Relaxed structures: MgSO4

One point defect at a time was put into MgSO4: O vacancy (3-fold site); S vacancy; Mg-on-S antisite. The perfect cell has 36 atoms. Its lattice was held, and the atoms relaxed.

A neutral O vacancy (3-fold site) in MgSO4 (Cmcm), 36-atom cell, relaxed in r2SCAN (VASP):
35
Lattice="0 -7.875 0 -2.5855 3.9375 -6.4259 5.171 0 -6.4259" pbc="T T T"
O 2.605 -1.995 -12.45
S 2.58 -1.183 -11.247
O 1.355 -0.322 -11.247
O 2.582 -1.988 -10.035
Mg 2.434 -3.944 -9.761
Mg -0.026 0.041 -9.578
O 0.041 -1.955 -9.247
O 2.629 2.042 -9.229
O -1.15 -3.652 -8.043
O 1.281 -3.614 -8.033
S 0.036 -2.75 -8.035
O 3.824 0.335 -8.043
O 1.408 0.357 -8.027
S 2.623 1.217 -8.033
O 2.646 -5.844 -6.83
O 0.031 -1.959 -6.823
Mg -0.057 0.03 -6.441
Mg 2.45 -3.964 -6.299
O 2.571 -2.003 -6.063
O 0.041 1.987 -5.998
S 2.569 -1.176 -4.872
O 1.351 -0.318 -4.86
O 3.762 -0.271 -4.914
S -0.015 -5.123 -4.768
O -1.239 -4.267 -4.781
O -1.391 -0.294 -4.808
O 1.177 -4.213 -4.736
O 0.001 -5.95 -3.581
O 2.628 -1.949 -3.647
Mg 0.012 -0.066 -3.214
O 0.01 -1.99 -2.812
O 1.268 -3.648 -1.594
S -0.079 -2.857 -1.598
O 0.009 -1.976 -0.395
Mg 0.037 -0.037 -0.046

A neutral O vacancy (3-fold site) in MgSO4 (Cmcm), 36-atom cell, relaxed in PBEsol (VASP):
35
Lattice="0 -7.9096 0 -2.586 3.9548 -6.4799 5.172 0 -6.4799" pbc="T T T"
O 2.608 -2.007 -12.555
S 2.578 -1.194 -11.341
O 1.343 -0.331 -11.34
O 2.585 -2.001 -10.119
Mg 2.419 -3.963 -9.848
Mg -0.028 0.044 -9.655
O 0.045 -1.959 -9.326
O 2.634 2.058 -9.305
O -1.153 -3.667 -8.112
O 1.292 -3.626 -8.1
S 0.039 -2.756 -8.104
O 3.834 0.339 -8.112
O 1.404 0.364 -8.095
S 2.627 1.229 -8.1
O 2.653 -5.867 -6.885
O 0.033 -1.964 -6.88
Mg -0.063 0.033 -6.495
Mg 2.438 -3.986 -6.348
O 2.573 -2.019 -6.118
O 0.049 1.997 -6.047
O 3.762 -0.268 -4.966
S 2.568 -1.187 -4.919
O 1.338 -0.329 -4.905
S -0.018 -5.15 -4.804
O -1.253 -4.294 -4.818
O 1.176 -4.226 -4.767
O -1.39 -0.294 -4.848
O 2.636 -1.957 -3.681
O 0.001 -5.983 -3.608
Mg 0.011 -0.071 -3.241
O 0.013 -1.998 -2.833
O 1.277 -3.663 -1.605
S -0.079 -2.866 -1.608
O 0.015 -1.98 -0.397
Mg 0.04 -0.037 -0.049

A neutral S vacancy in MgSO4 (Cmcm), 36-atom cell, relaxed in r2SCAN (VASP):
{"group": "C2", "cell": {"a": 13.853, "b": 7.875, "c": 8.248, "beta": 119.26}, "sites": [["Mg", "4c", 0.082, 0.8974, 0.9123], ["Mg", "4c", 0.0839, 0.4179, 0.419], ["Mg", "4c", 0.2442, 0.4079, 0.2489], ["O", "4c", 0.014, 0.2393, 0.0936], ["O", "4c", 0.0614, 0.1638, 0.4345], ["O", "4c", 0.0787, 0.9516, 0.6582], ["O", "4c", 0.0843, 0.8747, 0.1678], ["O", "4c", 0.0845, 0.3839, 0.1822], ["O", "4c", 0.094, 0.4483, 0.677], ["O", "4c", 0.1015, 0.673, 0.3994], ["O", "4c", 0.1079, 0.6558, 0.8968], ["O", "4c", 0.226, 0.6611, 0.2708], ["O", "4c", 0.2398, 0.6581, 0.7835], ["O", "4c", 0.2408, 0.885, 0.4788], ["O", "4c", 0.2493, 0.4438, 0.9931], ["S", "2b", 0, 0.0623, 0.5], ["S", "4c", 0.1643, 0.7678, 0.3311], ["S", "4c", 0.1721, 0.5559, 0.8364]]}

A neutral S vacancy in MgSO4 (Cmcm), 36-atom cell, relaxed in PBEsol (VASP):
{"group": "C2", "cell": {"a": 13.954, "b": 7.91, "c": 8.291, "beta": 119.65}, "sites": [["Mg", "4c", 0.082, 0.8954, 0.9119], ["Mg", "4c", 0.0839, 0.4182, 0.4185], ["Mg", "4c", 0.2446, 0.4083, 0.2493], ["O", "4c", 0.0145, 0.2415, 0.093], ["O", "4c", 0.061, 0.1638, 0.4337], ["O", "4c", 0.0793, 0.9515, 0.6589], ["O", "4c", 0.0837, 0.8748, 0.1664], ["O", "4c", 0.0857, 0.3841, 0.1834], ["O", "4c", 0.0938, 0.4478, 0.6759], ["O", "4c", 0.1013, 0.6736, 0.3993], ["O", "4c", 0.108, 0.6541, 0.8974], ["O", "4c", 0.2262, 0.6614, 0.2711], ["O", "4c", 0.2399, 0.6583, 0.7838], ["O", "4c", 0.2409, 0.8861, 0.479], ["O", "4c", 0.2499, 0.9429, 0.0063], ["S", "2b", 0, 0.0626, 0.5], ["S", "4c", 0.1642, 0.7679, 0.331], ["S", "4c", 0.1724, 0.5555, 0.8364]]}

A neutral Mg-on-S antisite in MgSO4 (Cmcm), 36-atom cell, spin-polarized, relaxed in r2SCAN (VASP):
{"group": "C2", "cell": {"a": 13.853, "b": 7.875, "c": 8.248, "beta": 119.26}, "sites": [["Mg", "2a", 0, 0.2598, 0], ["Mg", "4c", 0.0862, 0.9043, 0.9152], ["Mg", "4c", 0.0874, 0.4245, 0.4299], ["Mg", "4c", 0.2437, 0.9226, 0.7411], ["O", "4c", 0.0579, 0.166, 0.4278], ["O", "4c", 0.0799, 0.9478, 0.6492], ["O", "4c", 0.0845, 0.879, 0.1692], ["O", "4c", 0.0867, 0.1519, 0.9108], ["O", "4c", 0.0886, 0.4568, 0.6737], ["O", "4c", 0.099, 0.4, 0.1997], ["O", "4c", 0.1038, 0.6753, 0.3986], ["O", "4c", 0.1041, 0.6579, 0.8999], ["O", "4c", 0.2307, 0.6736, 0.2726], ["O", "4c", 0.2345, 0.6641, 0.7827], ["O", "4c", 0.24, 0.8916, 0.4797], ["O", "4c", 0.2412, 0.441, 0.9881], ["S", "2b", 0, 0.0622, 0.5], ["S", "4c", 0.1648, 0.774, 0.3301], ["S", "4c", 0.1684, 0.5587, 0.8377]]}

A neutral Mg-on-S antisite in MgSO4 (Cmcm), 36-atom cell, spin-polarized, relaxed in PBEsol (VASP):
{"group": "C2", "cell": {"a": 13.954, "b": 7.91, "c": 8.291, "beta": 119.65}, "sites": [["Mg", "2a", 0, 0.2695, 0], ["Mg", "4c", 0.0861, 0.9014, 0.9147], ["Mg", "4c", 0.0865, 0.4251, 0.4248], ["Mg", "4c", 0.2474, 0.9221, 0.7422], ["O", "4c", 0.0549, 0.1654, 0.4219], ["O", "4c", 0.0821, 0.948, 0.6492], ["O", "4c", 0.0833, 0.8769, 0.1671], ["O", "4c", 0.0862, 0.1493, 0.9158], ["O", "4c", 0.09, 0.4564, 0.6718], ["O", "4c", 0.0989, 0.4027, 0.2007], ["O", "4c", 0.1051, 0.6778, 0.4026], ["O", "4c", 0.1054, 0.6571, 0.8985], ["O", "4c", 0.2324, 0.6755, 0.2755], ["O", "4c", 0.2389, 0.6609, 0.7874], ["O", "4c", 0.2397, 0.8963, 0.4784], ["O", "4c", 0.2416, 0.4378, 0.9897], ["S", "2b", 0, 0.0616, 0.5], ["S", "4c", 0.1653, 0.7748, 0.331], ["S", "4c", 0.1699, 0.5569, 0.8381]]}
